Crystal record: Mn2FeMoO6 (R3)

The starting structure is a calculated one from the Open Quantum Materials Database.

Method
VASP relaxed the cell in r2SCAN, with PBE PAW potentials (O, Mn_pv, Fe, Mo_sv), a 520 eV cutoff, Gaussian smearing of 0.1 eV. A copy was also relaxed with the machine-learned potential MACE-MPA-0.

Computing times, on virtual CPUs of a shared Intel Xeon server
Method | k-points | One run
r2SCAN (VASP) | 7×7×7 | not given
r2SCAN (GPAW) | 7×7×7 | 11 min on 8 CPUs
r2SCAN-L (VASP) | 7×7×7 | not given
HSE06 (VASP) | 6×6×6 | not given
MACE-MPA-0 | n/a | under 1 s on 1 CPU
One run is the wall time to compute the 10-atom cell from scratch, at fixed geometry with those k-points, plus any analysis of its bands, orbitals and charges, which differs between methods. HSE06 (VASP) takes its exact exchange from every second k-point along each axis.

r2SCAN often misses the gap of magnetic compounds like this one. Bulk Mn2FeMoO6 was computed with parallel spins. At its relaxed geometry under PBEsol, the lower of two antiparallel starts ends about 20 meV per magnetic atom higher, and no other order was tried. A review of the runs doubts the volume per atom from r2SCAN (VASP), PBEsol (VASP), r2SCAN-L (VASP) and HSE06 (VASP), as the run may have ended in a false, metastable or unconverged electronic or spin state.

Structure
The crystal is trigonal (R3). Its primitive cell in extended XYZ format, in Å:
10
Lattice="2.5413 1.4672 4.6745 -2.5413 1.4672 4.6745 0 -2.9344 4.6745" pbc="T T T"
O 0.761 -1.296 5.445
O -1.504 -0.011 5.445
O 0.742 1.308 5.445
O -0.774 1.482 7.706
O 1.67 -0.071 7.706
O -0.896 -1.411 7.706
Mn 0 0 13.879
Mn 0 0 6.685
Fe 0 0 3.891
Mo 0 0 11.099

Stability
At 0 K, MACE-MPA-0 finds it unstable, with imaginary vibration in a supercell of 80 atoms (down to 262i cm⁻¹).

Properties
Property | Method and value
Volume per atom (Å³) | MACE-MPA-0 gives 12.06
Bulk modulus (GPa) | MACE-MPA-0 gives 108

PBEsol+DMFT in the program w2dynamics has no result, as it moved more charge than its fixed density allows.